Relaxed structures: Tl4PbTe3

The amount of Sb in Tl4PbTe3 was varied, by putting it in place of one Te atom (10-fold site) in cells of 32 and 16 atoms. In each cell the atoms and the lattice relaxed.

Tl4PbTe3 (I4/mcm), relaxed in r2SCAN (our DFT code):
{"group": "I4/mcm", "cell": {"a": 8.959, "c": 13.312}, "sites": [["Pb", "4c", 0, 0, 0], ["Te", "4a", 0, 0, 0.25], ["Te", "8h", 0.1659, 0.3341, 0], ["Tl", "16l", 0.146, 0.354, 0.3409]]}

Tl4PbTe3 (I4/mcm), relaxed in PBEsol (our DFT code):
{"group": "I4/mcm", "cell": {"a": 8.754, "c": 13.031}, "sites": [["Pb", "4c", 0, 0, 0], ["Te", "4a", 0, 0, 0.25], ["Te", "8h", 0.1618, 0.3382, 0], ["Tl", "16l", 0.1461, 0.3539, 0.3398]]}

Tl4PbTe3 (I4/mcm), relaxed in r2SCAN+rVV10 (our DFT code):
{"group": "I4/mcm", "cell": {"a": 8.872, "c": 13.128}, "sites": [["Pb", "4c", 0, 0, 0], ["Te", "4a", 0, 0, 0.25], ["Te", "8h", 0.1644, 0.3356, 0], ["Tl", "16l", 0.1459, 0.3541, 0.3396]]}

Tl4PbTe3 (I4/mcm), relaxed in TM (VASP):
{"group": "I4/mcm", "cell": {"a": 8.812, "c": 12.982}, "sites": [["Pb", "4c", 0, 0, 0], ["Te", "4a", 0, 0, 0.25], ["Te", "8h", 0.162, 0.338, 0], ["Tl", "16l", 0.1461, 0.3539, 0.3389]]}

Tl4PbTe3 (I4/mcm), relaxed in HSE06 (our DFT code):
{"group": "I4/mcm", "cell": {"a": 8.943, "c": 13.328}, "sites": [["Pb", "4c", 0, 0, 0], ["Te", "4a", 0, 0, 0.25], ["Te", "8h", 0.1653, 0.3347, 0], ["Tl", "16l", 0.1463, 0.3537, 0.3419]]}

Tl4PbTe3 (I4/mcm), relaxed in r2SCANh (VASP):
{"group": "I4/mcm", "cell": {"a": 8.947, "c": 13.291}, "sites": [["Pb", "4c", 0, 0, 0], ["Te", "4a", 0, 0, 0.25], ["Te", "8h", 0.1661, 0.3339, 0], ["Tl", "16l", 0.1461, 0.3539, 0.341]]}

Tl4PbTe3 (I4/mcm), relaxed in vdW-DF-C09 (SIESTA):
{"group": "I4/mcm", "cell": {"a": 8.853, "c": 13.128}, "sites": [["Pb", "4c", 0, 0, 0], ["Te", "4a", 0, 0, 0.25], ["Te", "8h", 0.1619, 0.3381, 0], ["Tl", "16l", 0.1463, 0.3537, 0.3388]]}

Sb substituting for Te (10-fold site) in Tl4PbTe3 (I4/mcm), 8.33% Sb, relaxed in r2SCAN (our DFT code):
{"group": "P422", "cell": {"a": 8.95, "c": 13.163}, "sites": [["Pb", "2g", 0, 0, 0.2461], ["Pb", "2h", 0.5, 0.5, 0.2474], ["Sb", "1a", 0, 0, 0], ["Te", "1b", 0, 0, 0.5], ["Te", "1c", 0.5, 0.5, 0], ["Te", "1d", 0.5, 0.5, 0.5], ["Te", "8p", 0.164, 0.3367, 0.7498], ["Tl", "8p", 0.1434, 0.3494, 0.0895], ["Tl", "8p", 0.1468, 0.3547, 0.4083]]}

Sb substituting for Te (10-fold site) in Tl4PbTe3 (I4/mcm), 8.33% Sb, relaxed in PBEsol (our DFT code):
{"group": "P422", "cell": {"a": 8.748, "c": 12.904}, "sites": [["Pb", "2g", 0, 0, 0.2467], ["Pb", "2h", 0.5, 0.5, 0.2484], ["Sb", "1a", 0, 0, 0], ["Te", "1b", 0, 0, 0.5], ["Te", "1c", 0.5, 0.5, 0], ["Te", "1d", 0.5, 0.5, 0.5], ["Te", "8p", 0.1604, 0.3408, 0.7497], ["Tl", "8p", 0.144, 0.3498, 0.0889], ["Tl", "8p", 0.1464, 0.3539, 0.4094]]}

Sb substituting for Te (10-fold site) in Tl4PbTe3 (I4/mcm), 8.33% Sb, relaxed in r2SCAN+rVV10 (our DFT code):
{"group": "P422", "cell": {"a": 8.86, "c": 13.007}, "sites": [["Pb", "2g", 0, 0, 0.246], ["Pb", "2h", 0.5, 0.5, 0.2482], ["Sb", "1a", 0, 0, 0], ["Te", "1b", 0, 0, 0.5], ["Te", "1c", 0.5, 0.5, 0], ["Te", "1d", 0.5, 0.5, 0.5], ["Te", "8p", 0.1628, 0.3381, 0.7496], ["Tl", "8p", 0.1437, 0.3498, 0.0886], ["Tl", "8p", 0.1463, 0.3543, 0.4096]]}

Sb substituting for Te (10-fold site) in Tl4PbTe3 (I4/mcm), 8.33% Sb, relaxed in TM (VASP):
{"group": "P422", "cell": {"a": 8.795, "c": 12.855}, "sites": [["Pb", "2g", 0, 0, 0.2464], ["Pb", "2h", 0.5, 0.5, 0.248], ["Sb", "1a", 0, 0, 0], ["Te", "1b", 0, 0, 0.5], ["Te", "1c", 0.5, 0.5, 0], ["Te", "1d", 0.5, 0.5, 0.5], ["Te", "8p", 0.1606, 0.3404, 0.7498], ["Tl", "8p", 0.1434, 0.3496, 0.088], ["Tl", "8p", 0.1465, 0.3543, 0.4102]]}

Sb substituting for Te (10-fold site) in Tl4PbTe3 (I4/mcm), 8.33% Sb, relaxed in HSE06 (our DFT code):
{"group": "P422", "cell": {"a": 8.93, "c": 13.204}, "sites": [["Pb", "2g", 0, 0, 0.2475], ["Pb", "2h", 0.5, 0.5, 0.2484], ["Sb", "1a", 0, 0, 0], ["Te", "1b", 0, 0, 0.5], ["Te", "1c", 0.5, 0.5, 0], ["Te", "1d", 0.5, 0.5, 0.5], ["Te", "8p", 0.164, 0.3367, 0.7497], ["Tl", "8p", 0.1434, 0.3491, 0.0904], ["Tl", "8p", 0.1467, 0.3537, 0.4081]]}

Sb substituting for Te (10-fold site) in Tl4PbTe3 (I4/mcm), 8.33% Sb, relaxed in vdW-DF-C09 (SIESTA):
{"group": "P422", "cell": {"a": 8.841, "c": 13.018}, "sites": [["Pb", "2g", 0, 0, 0.2464], ["Pb", "2h", 0.5, 0.5, 0.2485], ["Sb", "1a", 0, 0, 0], ["Te", "1b", 0, 0, 0.5], ["Te", "1c", 0.5, 0.5, 0], ["Te", "1d", 0.5, 0.5, 0.5], ["Te", "8p", 0.1607, 0.3407, 0.7496], ["Tl", "8p", 0.1444, 0.3504, 0.0881], ["Tl", "8p", 0.1464, 0.3538, 0.4104]]}

Sb substituting for Te (10-fold site) in Tl4PbTe3 (I4/mcm), 16.7% Sb, spin-polarized, relaxed in r2SCAN (our DFT code):
{"group": "I422", "cell": {"a": 8.867, "c": 13.385}, "sites": [["Pb", "4e", 0, 0, 0.2541], ["Sb", "2b", 0, 0, 0.5], ["Te", "2a", 0, 0, 0], ["Te", "8j", 0.1638, 0.3362, 0.25], ["Tl", "16k", 0.1465, 0.3514, 0.5902]]}

Sb substituting for Te (10-fold site) in Tl4PbTe3 (I4/mcm), 16.7% Sb, spin-polarized, relaxed in PBEsol (our DFT code):
{"group": "I422", "cell": {"a": 8.681, "c": 13.023}, "sites": [["Pb", "4e", 0, 0, 0.2526], ["Sb", "2b", 0, 0, 0.5], ["Te", "2a", 0, 0, 0], ["Te", "8j", 0.1592, 0.3408, 0.25], ["Tl", "16k", 0.1454, 0.3505, 0.5887]]}

Sb substituting for Te (10-fold site) in Tl4PbTe3 (I4/mcm), 16.7% Sb, spin-polarized, relaxed in r2SCAN+rVV10 (our DFT code):
{"group": "I422", "cell": {"a": 8.795, "c": 13.143}, "sites": [["Pb", "4e", 0, 0, 0.2532], ["Sb", "2b", 0, 0, 0.5], ["Te", "2a", 0, 0, 0], ["Te", "8j", 0.1623, 0.3377, 0.25], ["Tl", "16k", 0.1456, 0.351, 0.5887]]}

Sb substituting for Te (10-fold site) in Tl4PbTe3 (I4/mcm), 16.7% Sb, spin-polarized, relaxed in TM (VASP):
{"group": "I422", "cell": {"a": 8.726, "c": 12.974}, "sites": [["Pb", "4e", 0, 0, 0.2529], ["Sb", "2b", 0, 0, 0.5], ["Te", "2a", 0, 0, 0], ["Te", "8j", 0.1594, 0.3406, 0.25], ["Tl", "16k", 0.1451, 0.3501, 0.5879]]}

Sb substituting for Te (10-fold site) in Tl4PbTe3 (I4/mcm), 16.7% Sb, spin-polarized, relaxed in r2SCANh (VASP):
{"group": "I422", "cell": {"a": 8.849, "c": 13.354}, "sites": [["Pb", "4e", 0, 0, 0.2542], ["Sb", "2b", 0, 0, 0.5], ["Te", "2a", 0, 0, 0], ["Te", "8j", 0.1638, 0.3362, 0.25], ["Tl", "16k", 0.1467, 0.3512, 0.5903]]}

Sb substituting for Te (10-fold site) in Tl4PbTe3 (I4/mcm), 16.7% Sb, spin-polarized, relaxed in vdW-DF-C09 (SIESTA):
{"group": "I422", "cell": {"a": 8.783, "c": 13.128}, "sites": [["Pb", "4e", 0, 0, 0.2532], ["Sb", "2b", 0, 0, 0.5], ["Te", "2a", 0, 0, 0], ["Te", "8j", 0.1592, 0.3408, 0.25], ["Tl", "16k", 0.1461, 0.3512, 0.5881]]}
